Relaxed structures from a DFT study of Pb on Zr's site in ZrO2 (Pca21)

They can include metastable forms and reference structures, such as a clean host or a free molecule. Learned potentials proposed many of the starting structures, and made any amorphous part.

A periodic cell (O128PbZr63, charge +2), relaxed in r2SCAN:
192
Lattice="0 10.1442 10.1948 0 10.1442 -10.1948 -10.5722 10.1442 0" pbc="T T T"
O -1.272 10.275 -8.869
O -3.845 15.017 -8.925
O -6.505 15.4 -8.928
O -9.149 20.083 -8.893
O -1.882 12.985 -8.409
O -7.226 18.098 -8.38
Zr -5.445 14.034 -7.669
Zr -8.091 16.39 -7.66
Zr -0.157 8.911 -7.613
Zr -2.818 11.325 -7.644
O -1.439 10.316 -6.356
O -4.068 15.03 -6.378
O -6.707 15.413 -6.38
O -9.36 20.118 -6.372
O -5.992 13.032 -5.867
O -0.728 13.008 -5.863
O -8.664 22.499 -5.871
O -0.708 7.947 -5.801
O -3.36 12.337 -5.84
O -8.648 17.415 -5.839
O -3.356 17.41 -5.825
O -6.005 18.102 -5.821
Zr -2.494 8.951 -5.095
Zr -5.121 11.346 -5.129
Zr -7.764 14.033 -5.135
Zr -2.486 14.024 -5.112
Zr -10.402 16.392 -5.102
Zr -5.12 16.41 -5.128
Zr -7.781 19.105 -5.1
Zr -10.425 21.466 -5.103
O -6.488 10.302 -3.862
O -1.212 5.257 -3.829
O -3.868 9.96 -3.821
O -1.228 10.329 -3.819
O -9.132 15.026 -3.812
O -3.88 15.019 -3.837
O -6.505 15.417 -3.836
O -1.234 15.385 -3.819
O -9.157 20.102 -3.826
O -3.855 20.095 -3.824
O -6.507 20.465 -3.825
O -9.152 25.172 -3.808
O -7.151 13 -3.382
O -1.94 7.949 -3.265
O -4.577 12.342 -3.299
O -1.94 13.013 -3.296
O -9.86 17.395 -3.263
O -4.577 17.398 -3.28
O -7.23 18.091 -3.278
O -1.916 18.086 -3.276
O -9.87 22.484 -3.297
O -7.223 23.158 -3.291
Zr -7.984 11.265 -2.696
Zr -0.134 3.892 -2.593
Zr -2.793 6.232 -2.554
Zr -5.432 8.915 -2.569
Zr -0.166 8.963 -2.57
Zr -2.812 11.325 -2.566
Zr -5.445 14.068 -2.648
Zr -2.809 16.393 -2.573
Zr -5.455 19.101 -2.56
Zr -8.097 21.472 -2.557
Zr -0.169 14.023 -2.546
Zr -8.09 16.406 -2.544
O -1.408 5.23 -1.274
O -4.023 9.894 -1.277
O -6.657 10.252 -1.321
O -1.432 10.34 -1.271
O -4.11 14.983 -1.28
O -6.694 15.363 -1.263
O -1.452 15.4 -1.272
O -9.363 20.09 -1.275
O -4.096 20.092 -1.273
O -1.498 20.408 -1.285
O -6.726 20.471 -1.28
O -9.373 25.185 -1.266
O -9.344 14.997 -1.224
O -0.628 2.923 -0.755
O -3.511 12.368 -0.763
O -7.751 12.461 -0.848
O -6.302 12.817 -0.792
O -8.66 27.602 -0.759
O -3.333 7.226 -0.715
O -5.981 7.929 -0.72
O -0.702 7.957 -0.737
O -0.77 13.001 -0.744
O -8.629 17.378 -0.706
O -3.351 17.373 -0.748
O -6.007 18.088 -0.735
O -0.696 18.119 -0.71
O -8.669 22.49 -0.749
O -3.316 22.469 -0.731
O -6.002 23.163 -0.738
Zr -2.48 3.885 0
Zr -5.119 6.234 -0.011
Zr -7.747 8.949 -0.004
Zr -2.458 8.929 -0.016
Zr -5.062 11.169 0.017
Zr -2.501 14.028 -0.007
Zr -10.429 16.426 0.008
Zr -5.112 16.41 -0.022
Zr -7.777 19.114 -0.01
Zr -2.525 19.064 0.004
Zr -10.419 21.466 -0.009
Zr -5.126 21.474 -0.016
Zr -7.775 24.172 -0.013
Zr -10.426 26.542 -0.007
Pb -10.518 11.293 0.06
Zr -7.808 14.268 0.17
O -1.216 5.257 1.287
O -3.87 9.925 1.271
O -6.51 10.329 1.28
O -1.232 10.333 1.277
O -3.874 15.023 1.274
O -6.497 15.447 1.298
O -1.229 15.392 1.265
O -9.15 20.117 1.268
O -3.869 20.1 1.278
O -6.503 20.482 1.26
O -9.15 25.174 1.27
O -9.17 15.145 1.356
O -9.719 12.476 1.682
O -4.587 7.242 1.837
O -1.935 7.95 1.815
O -4.583 12.32 1.78
O -1.945 13.02 1.813
O -7.196 13.072 1.849
O -4.568 17.419 1.788
O -9.87 17.457 1.827
O -7.229 18.129 1.834
O -1.935 18.077 1.828
O -9.868 22.484 1.812
O -4.56 22.487 1.805
O -7.222 23.172 1.81
O -9.869 27.529 1.824
Zr -2.808 6.26 2.541
Zr -0.171 8.984 2.549
Zr -2.806 11.328 2.549
Zr -0.163 14.031 2.535
Zr -2.813 16.388 2.545
Zr -5.442 19.113 2.528
Zr -8.091 21.477 2.532
Zr -0.174 3.912 2.567
Zr -5.453 8.932 2.565
Zr -8.062 11.336 2.554
Zr -5.43 14.009 2.57
Zr -8.094 16.485 2.627
O -1.437 5.257 3.83
O -4.07 9.956 3.82
O -6.715 10.326 3.827
O -1.428 10.345 3.838
O -4.066 15.028 3.83
O -6.717 15.396 3.834
O -1.423 15.399 3.82
O -9.355 20.108 3.823
O -4.077 20.102 3.825
O -6.705 20.479 3.807
O -9.351 25.169 3.821
O -9.377 15.045 3.857
O -3.362 12.343 4.35
O -6.009 18.074 4.34
O -0.716 7.955 4.37
O -5.998 13.013 4.374
O -0.696 13.022 4.373
O -8.661 17.413 4.407
O -3.361 17.405 4.363
O -8.633 22.466 4.377
Zr -2.475 8.961 5.093
Zr -5.125 11.319 5.097
Zr -7.779 14.035 5.094
Zr -2.473 14.027 5.089
Zr -10.44 16.403 5.117
Zr -5.125 16.385 5.092
Zr -7.751 19.102 5.063
Zr -10.407 21.473 5.102
O -1.196 10.321 6.385
O -3.851 15.008 6.372
O -6.505 15.395 6.374
O -9.138 20.055 6.361
O -4.57 12.327 6.916
O -1.89 13.002 6.899
O -9.879 17.398 6.938
O -4.565 17.372 6.918
O -7.205 18.086 6.898
O -9.778 22.476 6.961
Zr -2.808 11.324 7.63
Zr -5.452 14.024 7.634
Zr -8.094 16.398 7.634
Zr -0.16 8.954 7.654
O -4.067 15.01 8.919
O -6.723 15.399 8.918
O -9.292 20.29 8.905

A periodic cell (O128PbZr63, charge -2), relaxed in r2SCAN:
192
Lattice="0 10.1442 10.1948 0 10.1442 -10.1948 -10.5722 10.1442 0" pbc="T T T"
O -3.88 15.048 -8.904
O -6.504 15.399 -8.924
O -1.387 10.198 -8.797
O -9.066 19.992 -8.79
O -1.909 13.01 -8.392
O -7.176 18.059 -8.359
Zr -2.811 11.307 -7.661
Zr -5.443 14.039 -7.658
Zr -8.088 16.4 -7.655
Zr -0.16 8.958 -7.636
O -4.068 15.031 -6.364
O -6.706 15.403 -6.371
O -1.416 10.356 -6.319
O -9.355 20.081 -6.306
O -0.713 7.957 -5.806
O -3.341 12.333 -5.808
O -5.98 13.024 -5.843
O -8.626 17.402 -5.812
O -3.355 17.412 -5.823
O -5.993 18.101 -5.804
O -0.703 13.075 -5.734
O -8.561 22.419 -5.653
Zr -2.475 8.97 -5.094
Zr -5.118 11.335 -5.104
Zr -7.753 14.029 -5.104
Zr -2.487 14.031 -5.085
Zr -10.402 16.402 -5.115
Zr -5.124 16.406 -5.1
Zr -7.775 19.107 -5.085
Zr -10.401 21.487 -5.094
O -1.232 5.278 -3.849
O -3.855 9.967 -3.821
O -6.495 10.321 -3.83
O -1.209 10.345 -3.799
O -3.861 15.038 -3.817
O -9.127 15.053 -3.84
O -6.498 15.416 -3.821
O -1.216 15.403 -3.814
O -9.15 20.098 -3.788
O -3.863 20.093 -3.818
O -6.507 20.49 -3.811
O -9.145 25.182 -3.801
O -1.939 7.985 -3.256
O -4.565 12.337 -3.274
O -7.17 13.013 -3.33
O -9.874 17.414 -3.277
O -4.582 17.411 -3.268
O -7.231 18.115 -3.257
O -1.918 18.063 -3.323
O -1.95 13.047 -3.236
O -9.883 22.472 -3.22
O -7.226 23.204 -3.225
Zr -0.173 3.92 -2.585
Zr -2.822 6.285 -2.576
Zr -8.084 11.317 -2.566
Zr -5.439 14.034 -2.557
Zr -8.095 16.405 -2.557
Zr -2.799 16.402 -2.558
Zr -8.096 21.485 -2.552
Zr -5.443 8.979 -2.549
Zr -0.154 8.972 -2.541
Zr -2.796 11.329 -2.549
Zr -0.161 14.043 -2.543
Zr -5.457 19.11 -2.547
O -1.589 20.3 -1.373
O -1.442 5.442 -1.293
O -4.05 9.964 -1.274
O -6.645 10.381 -1.27
O -1.418 10.351 -1.265
O -4.053 15.03 -1.277
O -9.35 15.084 -1.298
O -6.698 15.426 -1.282
O -1.423 15.41 -1.27
O -9.356 20.117 -1.265
O -4.142 20.122 -1.264
O -6.737 20.481 -1.267
O -9.355 25.164 -1.263
O -8.473 12.444 -0.873
O -0.785 3.18 -0.819
O -3.376 7.296 -0.731
O -5.999 7.964 -0.741
O -0.686 8.011 -0.682
O -3.325 12.323 -0.711
O -0.699 13.039 -0.709
O -5.907 13.088 -0.697
O -8.646 17.425 -0.728
O -3.364 17.395 -0.74
O -6 18.101 -0.712
O -0.689 18.085 -0.706
O -8.629 22.478 -0.703
O -3.338 22.477 -0.72
O -5.984 23.187 -0.719
O -8.6 27.486 -0.651
Zr -2.489 3.941 -0.032
Zr -5.132 6.275 0
Zr -7.766 8.983 -0.009
Zr -2.479 8.973 -0.006
Zr -5.119 11.342 -0.003
Pb -10.472 11.421 0.03
Zr -2.478 14.035 -0.008
Zr -7.75 14.057 -0.016
Zr -10.428 16.403 -0.018
Zr -5.122 16.396 -0.01
Zr -7.777 19.111 -0.006
Zr -2.516 19.082 0.023
Zr -10.412 21.478 -0.004
Zr -5.139 21.481 -0.001
Zr -7.765 24.185 -0.008
Zr -10.407 26.546 0.017
O -1.25 5.29 1.274
O -3.856 9.962 1.278
O -6.483 10.323 1.28
O -1.218 10.344 1.279
O -9.171 15.011 1.273
O -3.872 15.017 1.272
O -6.507 15.426 1.287
O -1.215 15.368 1.272
O -9.157 20.096 1.27
O -3.932 20.081 1.274
O -6.528 20.485 1.278
O -9.14 25.15 1.286
O -4.567 7.273 1.819
O -1.943 7.969 1.832
O -4.576 12.33 1.848
O -7.211 13.013 1.807
O -1.94 13.022 1.83
O -9.869 17.397 1.834
O -4.582 17.402 1.822
O -1.911 17.992 1.811
O -7.237 18.101 1.833
O -9.866 22.47 1.828
O -4.571 22.481 1.826
O -7.214 23.169 1.818
O -9.874 27.511 1.869
O -9.815 12.347 2.207
Zr -2.81 6.263 2.545
Zr -5.448 8.96 2.547
Zr -0.163 8.961 2.532
Zr -2.805 11.326 2.546
Zr -5.465 14.026 2.54
Zr -0.158 14.028 2.544
Zr -8.105 16.391 2.544
Zr -2.811 16.374 2.548
Zr -5.463 19.102 2.535
Zr -8.093 21.472 2.535
Zr -0.19 3.908 2.583
Zr -8.086 11.313 2.592
O -1.434 5.272 3.839
O -4.064 9.955 3.829
O -6.697 10.317 3.843
O -1.422 10.329 3.819
O -9.35 15.031 3.848
O -4.081 15.017 3.828
O -6.717 15.403 3.827
O -1.423 15.399 3.816
O -9.353 20.103 3.8
O -4.067 20.097 3.825
O -6.711 20.48 3.824
O -9.356 25.168 3.826
O -0.7 7.953 4.36
O -3.35 12.324 4.38
O -5.991 13.028 4.377
O -0.712 13.03 4.364
O -8.639 17.407 4.377
O -3.347 17.402 4.384
O -5.996 18.097 4.366
O -8.632 22.486 4.353
Zr -2.469 8.96 5.094
Zr -5.124 11.325 5.091
Zr -7.766 14.039 5.12
Zr -2.486 14.03 5.086
Zr -10.41 16.411 5.114
Zr -5.129 16.402 5.084
Zr -7.771 19.108 5.088
Zr -10.408 21.472 5.082
O -9.159 20.124 6.314
O -1.212 10.34 6.356
O -3.87 15.031 6.371
O -6.502 15.415 6.377
O -4.601 12.336 6.918
O -1.947 13.024 6.888
O -9.863 17.406 6.94
O -4.595 17.424 6.907
O -7.227 18.106 6.92
O -9.859 22.5 6.898
Zr -2.822 11.325 7.637
Zr -5.446 14.043 7.643
Zr -0.158 8.977 7.666
Zr -8.092 16.419 7.668
O -9.171 19.922 8.81
O -4.067 15.052 8.921
O -6.7 15.41 8.922

A periodic cell (O128PbZr63, charge -1, atomic moments summing to 0.9 μB), relaxed in r2SCAN:
192
Lattice="0 10.1442 10.1948 0 10.1442 -10.1948 -10.5722 10.1442 0" pbc="T T T"
O -1.318 10.256 -8.852
O -3.878 15.042 -8.905
O -6.505 15.401 -8.919
O -9.093 20.036 -8.833
O -1.923 13.022 -8.382
O -7.198 18.076 -8.362
Zr -2.81 11.322 -7.653
Zr -5.449 14.034 -7.653
Zr -8.091 16.4 -7.653
Zr -0.155 8.953 -7.636
O -4.072 15.031 -6.365
O -6.71 15.403 -6.369
O -1.421 10.344 -6.343
O -9.355 20.089 -6.328
O -0.711 7.956 -5.808
O -3.349 12.335 -5.814
O -5.989 13.026 -5.831
O -0.707 13.056 -5.771
O -8.632 17.404 -5.816
O -3.359 17.412 -5.824
O -5.997 18.1 -5.811
O -8.591 22.446 -5.724
Zr -2.478 8.968 -5.099
Zr -5.122 11.331 -5.104
Zr -7.763 14.03 -5.103
Zr -2.484 14.03 -5.09
Zr -10.404 16.4 -5.11
Zr -5.126 16.404 -5.098
Zr -7.777 19.106 -5.089
Zr -10.404 21.484 -5.098
O -1.225 5.272 -3.837
O -3.858 9.963 -3.82
O -6.5 10.325 -3.827
O -1.212 10.34 -3.809
O -9.138 15.04 -3.831
O -3.863 15.032 -3.817
O -6.503 15.41 -3.819
O -1.215 15.4 -3.814
O -9.15 20.1 -3.799
O -3.865 20.094 -3.819
O -6.507 20.483 -3.813
O -9.145 25.181 -3.807
O -1.939 7.971 -3.264
O -4.571 12.334 -3.275
O -7.195 13.021 -3.302
O -1.945 13.037 -3.253
O -9.87 17.411 -3.277
O -4.583 17.408 -3.268
O -7.229 18.107 -3.264
O -1.927 18.075 -3.306
O -9.877 22.475 -3.244
O -7.227 23.188 -3.246
Zr -0.165 3.91 -2.579
Zr -2.813 6.272 -2.562
Zr -5.444 8.972 -2.551
Zr -8.087 11.316 -2.567
Zr -5.443 14.031 -2.552
Zr -8.098 16.403 -2.553
Zr -2.801 16.399 -2.558
Zr -0.156 8.968 -2.546
Zr -2.797 11.328 -2.548
Zr -0.164 14.035 -2.544
Zr -5.457 19.108 -2.547
Zr -8.098 21.478 -2.55
O -1.439 5.343 -1.285
O -4.056 9.959 -1.273
O -1.422 10.34 -1.268
O -6.669 10.358 -1.272
O -4.06 15.028 -1.272
O -9.353 15.063 -1.288
O -6.703 15.419 -1.277
O -1.427 15.406 -1.27
O -9.36 20.109 -1.264
O -4.12 20.113 -1.264
O -1.541 20.356 -1.343
O -6.733 20.478 -1.267
O -9.357 25.167 -1.266
O -0.747 3.078 -0.763
O -8.529 12.396 -0.807
O -3.364 7.277 -0.726
O -5.996 7.959 -0.736
O -0.702 7.978 -0.707
O -3.337 12.326 -0.716
O -0.704 13.032 -0.714
O -5.945 13.061 -0.709
O -8.645 17.417 -0.725
O -3.362 17.396 -0.736
O -6 18.099 -0.715
O -0.702 18.085 -0.713
O -8.634 22.478 -0.712
O -3.343 22.477 -0.721
O -5.991 23.179 -0.722
O -8.614 27.509 -0.678
Zr -2.501 3.921 -0.013
Zr -5.133 6.268 -0.002
Zr -7.763 8.972 -0.009
Zr -2.48 8.967 -0.005
Zr -5.122 11.336 -0.005
Pb -10.44 11.397 0.034
Zr -2.479 14.032 -0.006
Zr -7.751 14.055 -0.01
Zr -10.422 16.4 -0.014
Zr -5.125 16.396 -0.009
Zr -7.778 19.108 -0.005
Zr -2.507 19.086 0.006
Zr -10.412 21.475 -0.004
Zr -5.138 21.476 -0.002
Zr -7.769 24.18 -0.005
Zr -10.409 26.546 0.007
O -1.243 5.283 1.278
O -3.858 9.96 1.278
O -6.49 10.328 1.28
O -1.217 10.337 1.277
O -9.162 15.019 1.274
O -3.866 15.024 1.275
O -6.507 15.418 1.285
O -1.218 15.388 1.275
O -9.153 20.1 1.275
O -3.898 20.091 1.278
O -6.517 20.48 1.28
O -9.143 25.159 1.283
O -4.574 7.269 1.821
O -1.942 7.966 1.83
O -4.575 12.333 1.837
O -7.213 13.022 1.815
O -1.938 13.025 1.829
O -9.869 17.4 1.826
O -4.579 17.406 1.821
O -7.23 18.101 1.831
O -1.928 18.053 1.828
O -9.867 22.474 1.828
O -4.574 22.481 1.824
O -7.219 23.17 1.822
O -9.873 27.524 1.854
O -9.831 12.351 2.068
Zr -2.809 6.266 2.545
Zr -5.45 8.96 2.545
Zr -0.163 8.961 2.536
Zr -2.804 11.326 2.543
Zr -5.456 14.029 2.541
Zr -0.16 14.031 2.543
Zr -8.102 16.399 2.545
Zr -2.807 16.388 2.546
Zr -5.457 19.104 2.54
Zr -8.095 21.472 2.54
Zr -0.185 3.914 2.575
Zr -8.077 11.324 2.581
O -1.436 5.27 3.838
O -4.068 9.957 3.828
O -6.701 10.321 3.841
O -1.424 10.33 3.82
O -9.353 15.033 3.842
O -4.075 15.025 3.829
O -6.717 15.403 3.828
O -1.426 15.402 3.822
O -9.356 20.103 3.81
O -4.07 20.1 3.826
O -6.714 20.478 3.826
O -9.357 25.17 3.826
O -0.705 7.954 4.364
O -3.351 12.328 4.377
O -5.992 13.028 4.373
O -0.709 13.031 4.37
O -8.64 17.407 4.375
O -3.35 17.405 4.38
O -5.996 18.098 4.371
O -8.635 22.481 4.364
Zr -2.475 8.961 5.093
Zr -5.126 11.327 5.095
Zr -7.767 14.036 5.113
Zr -2.484 14.029 5.09
Zr -10.413 16.409 5.109
Zr -5.128 16.402 5.09
Zr -7.772 19.107 5.088
Zr -10.411 21.471 5.086
O -9.155 20.115 6.336
O -1.214 10.335 6.36
O -3.865 15.03 6.375
O -6.503 15.412 6.377
O -4.594 12.337 6.92
O -1.941 13.027 6.907
O -9.863 17.405 6.934
O -4.586 17.415 6.914
O -7.225 18.105 6.922
O -9.863 22.488 6.914
Zr -2.817 11.324 7.635
Zr -5.452 14.038 7.641
Zr -0.163 8.969 7.655
Zr -8.092 16.412 7.662
O -4.075 15.041 8.925
O -6.707 15.405 8.926
O -9.238 19.986 8.855

A periodic cell (O128PbZr63, charge +1, atomic moments summing to 0.9 μB), relaxed in r2SCAN:
192
Lattice="0 10.1442 10.1948 0 10.1442 -10.1948 -10.5722 10.1442 0" pbc="T T T"
O -3.89 15.066 -8.88
O -6.502 15.403 -8.913
O -1.373 10.166 -8.767
O -9.107 20.014 -8.829
O -1.848 12.957 -8.484
O -7.197 18.078 -8.392
Zr -8.081 16.396 -7.661
Zr -0.16 8.887 -7.572
Zr -2.824 11.311 -7.626
Zr -5.461 14.04 -7.641
O -4.076 15.041 -6.36
O -6.712 15.402 -6.365
O -1.437 10.335 -6.307
O -9.357 20.098 -6.329
O -0.724 7.952 -5.787
O -3.365 12.347 -5.838
O -5.992 13.019 -5.848
O -0.727 13.04 -5.807
O -8.638 17.424 -5.841
O -3.355 17.415 -5.809
O -6.001 18.1 -5.821
O -8.598 22.457 -5.734
Zr -2.497 8.959 -5.069
Zr -5.124 11.334 -5.1
Zr -7.753 14.01 -5.126
Zr -2.492 14.035 -5.09
Zr -10.389 16.407 -5.134
Zr -5.134 16.41 -5.094
Zr -7.772 19.124 -5.095
Zr -10.416 21.479 -5.093
O -9.125 15.055 -3.865
O -1.207 5.316 -3.825
O -3.87 9.966 -3.812
O -6.513 10.323 -3.838
O -1.218 10.332 -3.793
O -3.875 15.027 -3.818
O -6.511 15.408 -3.815
O -1.225 15.394 -3.818
O -9.15 20.11 -3.805
O -3.859 20.095 -3.822
O -6.499 20.507 -3.819
O -9.147 25.181 -3.811
O -4.577 12.337 -3.278
O -7.193 13.003 -3.329
O -1.949 13.027 -3.266
O -9.843 17.427 -3.31
O -4.585 17.409 -3.264
O -1.925 18.073 -3.299
O -7.213 18.151 -3.267
O -9.875 22.484 -3.255
O -1.948 7.953 -3.247
O -7.213 23.193 -3.242
Zr -0.042 3.952 -2.701
Zr -8.09 11.271 -2.657
Zr -5.443 8.959 -2.563
Zr -0.16 8.961 -2.556
Zr -5.459 14.029 -2.561
Zr -2.809 16.385 -2.572
Zr -8.072 16.456 -2.569
Zr -5.444 19.128 -2.552
Zr -8.098 21.484 -2.556
Zr -2.782 6.239 -2.515
Zr -2.804 11.331 -2.538
Zr -0.166 14.034 -2.545
O -1.391 4.994 -1.254
O -4.079 9.95 -1.265
O -1.436 10.316 -1.257
O -6.717 10.39 -1.279
O -4.071 15.006 -1.267
O -9.307 15.202 -1.347
O -1.432 15.41 -1.27
O -6.667 15.471 -1.27
O -9.371 20.113 -1.27
O -4.105 20.135 -1.264
O -1.55 20.342 -1.323
O -6.722 20.498 -1.274
O -9.362 25.173 -1.269
O -8.764 12.642 -0.937
O -0.74 7.892 -0.763
O -10.186 13.088 -0.828
O -3.354 17.382 -0.752
O -3.327 7.224 -0.692
O -5.984 7.985 -0.738
O -3.39 12.341 -0.723
O -6.104 13.021 -0.742
O -0.73 13.019 -0.731
O -8.631 17.462 -0.718
O -5.978 18.129 -0.708
O -0.695 18.103 -0.692
O -8.634 22.483 -0.717
O -3.202 22.495 -0.735
O -5.951 23.185 -0.715
O -8.629 27.54 -0.7
Zr -5.158 6.293 0.008
Zr -7.76 8.972 -0.016
Zr -2.495 8.965 -0.002
Zr -5.14 11.337 -0.004
Zr -2.485 14.035 -0.004
Zr -7.7 14.204 0.035
Zr -10.404 16.406 0
Zr -5.101 16.423 -0.014
Zr -2.538 19.048 0.022
Zr -7.764 19.133 -0.008
Zr -10.416 21.476 -0.008
Zr -5.119 21.477 -0.003
Zr -7.765 24.178 -0.008
Zr -10.416 26.536 0.005
Zr -2.614 3.949 0.095
Pb -10.542 11.168 0.165
O -1.25 5.271 1.279
O -3.869 9.966 1.271
O -6.506 10.337 1.278
O -1.221 10.327 1.269
O -9.153 15.048 1.281
O -3.874 15.021 1.286
O -1.216 15.372 1.274
O -6.501 15.451 1.292
O -9.151 20.104 1.266
O -3.902 20.102 1.287
O -6.495 20.502 1.272
O -9.136 25.159 1.271
O -4.572 7.282 1.828
O -1.936 7.972 1.824
O -4.587 12.337 1.832
O -7.215 13.044 1.786
O -1.938 13.017 1.824
O -9.868 17.408 1.82
O -4.566 17.417 1.809
O -1.925 18.003 1.827
O -9.866 22.471 1.82
O -4.517 22.535 1.779
O -7.207 23.169 1.817
O -7.232 18.125 1.85
O -9.875 27.502 1.862
O -9.818 12.337 2.051
Zr -5.455 8.969 2.548
Zr -0.159 8.969 2.535
Zr -2.807 11.328 2.539
Zr -0.155 14.026 2.539
Zr -5.452 19.105 2.538
Zr -8.087 21.469 2.526
Zr -0.168 3.906 2.575
Zr -2.802 6.301 2.577
Zr -8.07 11.347 2.59
Zr -5.449 14.031 2.562
Zr -8.095 16.428 2.576
Zr -2.812 16.365 2.561
O -1.435 5.26 3.835
O -4.063 9.961 3.825
O -6.699 10.327 3.838
O -1.419 10.334 3.814
O -9.357 15.035 3.841
O -6.712 15.404 3.834
O -1.421 15.393 3.832
O -9.343 20.09 3.802
O -4.075 20.106 3.834
O -6.705 20.476 3.819
O -9.345 25.167 3.812
O -4.07 15.011 3.857
O -8.629 22.471 4.331
O -0.709 7.948 4.356
O -3.334 12.332 4.388
O -5.995 13.02 4.366
O -0.698 13.039 4.38
O -8.646 17.402 4.383
O -3.353 17.404 4.381
O -5.988 18.09 4.377
Zr -2.469 8.967 5.094
Zr -5.116 11.329 5.094
Zr -7.764 14.042 5.117
Zr -2.469 14.024 5.114
Zr -10.422 16.403 5.112
Zr -5.111 16.4 5.11
Zr -7.755 19.093 5.067
Zr -10.408 21.462 5.055
O -9.152 20.084 6.325
O -1.203 10.33 6.364
O -3.832 15.029 6.41
O -6.492 15.411 6.384
O -9.802 22.491 6.816
O -4.551 12.352 6.919
O -9.87 17.401 6.936
O -4.552 17.401 6.946
O -7.216 18.101 6.921
O -1.838 13.02 6.951
Zr -2.793 11.328 7.615
Zr -5.443 14.041 7.648
Zr -0.172 8.95 7.656
Zr -8.096 16.407 7.653
O -6.718 15.415 8.932
O -9.264 20.081 8.861
O -4.099 15.052 8.959

A periodic cell (O64PbZr31, charge +2), relaxed in HSE06:
96
Lattice="10.5722 0 0 5.2861 -10.1442 0 5.2861 0 -10.1948" pbc="T T T"
Zr 16.101 -9.117 -10.156
Zr 18.655 -6.277 -10.178
Zr 10.717 -3.893 -10.173
Zr 13.374 -1.268 -10.184
Zr 8.119 -1.197 -10.177
Pb 10.622 -9.013 -10.128
Zr 13.364 -6.035 -10.01
O 14.656 -9.974 -8.907
O 19.898 -10.029 -8.867
O 17.32 -5.257 -8.911
O 9.372 -4.922 -8.91
O 14.686 -4.871 -8.899
O 6.733 -0.199 -8.883
O 12.013 -0.196 -8.91
O 12.006 -5.148 -8.835
O 11.449 -7.806 -8.576
O 16.605 -7.946 -8.423
O 8.698 -7.331 -8.433
O 6.024 -2.89 -8.387
O 11.293 -2.837 -8.372
O 8.657 -2.213 -8.392
O 13.946 -2.207 -8.354
O 13.981 -7.231 -8.344
Zr 13.095 -8.955 -7.641
Zr 18.339 -8.962 -7.613
Zr 15.732 -6.285 -7.614
Zr 10.417 -6.248 -7.636
Zr 7.776 -3.886 -7.629
Zr 13.059 -3.827 -7.554
Zr 5.158 -1.232 -7.602
Zr 10.406 -1.203 -7.607
O 9.145 -9.987 -6.358
O 6.509 -5.25 -6.353
O 9.146 -4.907 -6.366
O 14.434 -4.911 -6.354
O 6.501 -0.159 -6.361
O 11.779 -0.172 -6.358
O 14.422 -9.967 -6.347
O 11.773 -5.241 -6.336
O 12.485 -7.92 -5.9
O 9.854 -7.306 -5.923
O 7.208 -7.947 -5.843
O 15.165 -7.288 -5.819
O 7.209 -2.862 -5.837
O 12.485 -2.868 -5.804
O 4.573 -2.235 -5.83
O 9.849 -2.209 -5.828
Zr 16.026 -8.969 -5.066
Zr 10.753 -8.948 -5.111
Zr 8.106 -6.273 -5.111
Zr 13.393 -6.27 -5.102
Zr 5.466 -3.909 -5.082
Zr 10.731 -3.88 -5.085
Zr 8.099 -1.198 -5.077
Zr 13.4 -1.202 -5.106
O 9.389 -10.004 -3.842
O 14.678 -9.994 -3.802
O 6.746 -5.278 -3.802
O 12.015 -5.261 -3.808
O 9.378 -4.908 -3.823
O 14.661 -4.914 -3.816
O 6.735 -0.179 -3.81
O 12.03 -0.227 -3.825
O 8.755 -7.322 -3.407
O 11.322 -7.929 -3.326
O 13.975 -7.32 -3.323
O 6.033 -2.916 -3.265
O 11.294 -2.889 -3.265
O 3.386 -2.228 -3.295
O 8.669 -2.228 -3.269
O 6.105 -7.955 -3.24
Zr 7.89 -9.029 -2.685
Zr 13.056 -8.967 -2.554
Zr 5.145 -6.275 -2.577
Zr 10.447 -6.224 -2.632
Zr 5.144 -1.236 -2.552
Zr 7.783 -3.917 -2.535
Zr 13.072 -3.892 -2.547
Zr 10.415 -1.202 -2.536
O 6.551 -10.131 -1.277
O 9.191 -10.056 -1.306
O 14.356 -10.035 -1.274
O 11.765 -5.279 -1.259
O 3.843 -4.94 -1.265
O 9.178 -4.935 -1.258
O 6.523 -0.259 -1.255
O 6.5 -5.326 -1.21
O 8.157 -7.808 -0.868
O 12.372 -7.921 -0.779
O 9.584 -7.478 -0.804
O 4.575 -7.298 -0.793
O 1.93 -2.842 -0.764
O 7.243 -2.959 -0.711
O 4.586 -2.24 -0.733
O 9.886 -2.194 -0.719
Zr 10.779 -3.879 -0.002
